CaPtSi (P4/nmm)

This crystal was built from CaRhSi (P4/nmm) by replacing Rh by Pt.

VASP relaxed the cell in r2SCAN, with PBE PAW potentials (Si, Ca_sv, Pt), a 450 eV cutoff, Gaussian smearing of 0.1 eV. That geometry also served for the hybrid HSE06 (VASP). A copy was also relaxed with PBEsol (VASP) and the machine-learned potential PET-OMat-S.

Computing times, on virtual CPUs of a shared Intel Xeon server
Method | k-points | One run
r2SCAN (VASP) | 9×9×6 | not given
r2SCAN (GPAW) | 9×9×6 | 2.3 min on 4 CPUs
PBEsol (VASP) | 9×9×6 | not given
LAK (VASP) | 9×9×6 | not given
HSE06 (VASP) | 8×8×6 | not given
PET-OMat-S | n/a | under 1 s on 1 CPU
One run is the wall time to compute the 6-atom cell from scratch, at fixed geometry with those k-points, plus any analysis of its bands, orbitals and charges, which differs between methods. HSE06 (VASP) takes its exact exchange from every second k-point along each axis.

HSE06 tends to make a metal's bands too wide and its moments too large, so a GGA is often nearer to measurement. The density of states is a broadened average over interpolated bands, and can be 20% or more from the value at the Fermi level itself.

Property | r2SCAN | HSE06 | PBEsol | PET-OMat-S
Formation energy (eV/atom) | −0.840 | n/a | −0.818 | −0.783
Volume per atom (Å³) | 20.47 | n/a | 19.94 | 20.63
Density of states within 0.4 eV of E_F (states/eV per atom) | 0.54 | 0.43 | 0.61 | n/a

It has no band gap in r2SCAN. It has none in HSE06 either.

A sample of this composition has been made, with a cell that fits P213 (quoted by Shen et al., 2023).

At 0 K, PET-OMat-S finds almost no stiffness against one strain.

The crystal is tetragonal (P4/nmm). Its primitive cell in extended XYZ format, in Å:
6
Lattice="4.2824 0 0 0 4.2824 0 0 0 6.6965" pbc="T T T"
Si 2.141 0 5.425
Si 0 2.141 1.271
Ca 2.141 0 2.222
Ca 0 2.141 4.474
Pt 0 0 0
Pt 2.141 2.141 0